Crystal record: InGa3Al2N6 (P-4m2)

The starting structure is that of GaAlN2 (P-4m2), with 1/3 of the Al replaced by In in one ordered arrangement.

PBE: plane-wave DFT (our DFT code), gave the structure
HSE06@PBE: hybrid DFT (GPAW), at the PBE geometry
MACE-MPA-0: machine-learned potential, relaxed for itself
r2SCAN: meta-GGA DFT (our DFT code), at the PBE geometry

Band gap (eV): PBE gives 1.38, HSE06@PBE gives 2.49, r2SCAN gives 1.75
Formation energy (eV/atom): PBE gives −0.615, MACE-MPA-0 gives −0.715
Volume per atom (Å³): PBE gives 12.02, MACE-MPA-0 gives 11.95
Mean static permittivity: PBE gives 10.9
Bulk modulus (GPa): PBE gives 169, MACE-MPA-0 gives 161
Harmonic-mean electron mass (m_e): PBE gives 0.188, r2SCAN gives 0.213
Mean electronic permittivity: PBE gives 6.02, r2SCAN gives 5.53

In PBE the gap is direct; the valence edge is mainly N p; the conduction edge is mainly N s and Ga s.

At 0 K, PBE finds no imaginary vibration at the zone centre.

data_InGa3Al2N6
_symmetry_space_group_name_H-M 'P-4m2'
_symmetry_Int_Tables_number 115
_cell_length_a 3.236
_cell_length_b 3.236
_cell_length_c 13.767
_cell_angle_alpha 90
_cell_angle_beta 90
_cell_angle_gamma 90
loop_
_atom_site_label
_atom_site_fract_x
_atom_site_fract_y
_atom_site_fract_z
N1 0.5 0 0.2334
N2 0 0.5 0.0831
N3 0 0.5 0.3978
Al1 0.5 0.5 0.1583
Ga1 0 0 0
Ga2 0 0 0.3165
In1 0.5 0.5 0.5

Al has 4 N at 1.92 Å; In has 4 N at 2.14 Å; Ga has 4 N at 1.97 to 1.98 Å.

Computing times, on virtual CPUs of a shared Intel Xeon (Granite Rapids) server
Method | k-points | One run
PBE (our DFT code) | 8×8×2 | 62 s on 1 CPU
r2SCAN (our DFT code) | 8×8×2 | 55 s on 1 CPU
HSE06@PBE (GPAW) | 4×4×1 | not given
MACE-MPA-0 | n/a | under 1 s on 1 CPU
One run is the wall time to compute the 12-atom cell from scratch, at fixed geometry with those k-points, plus any analysis of its bands, orbitals and charges, which differs between methods.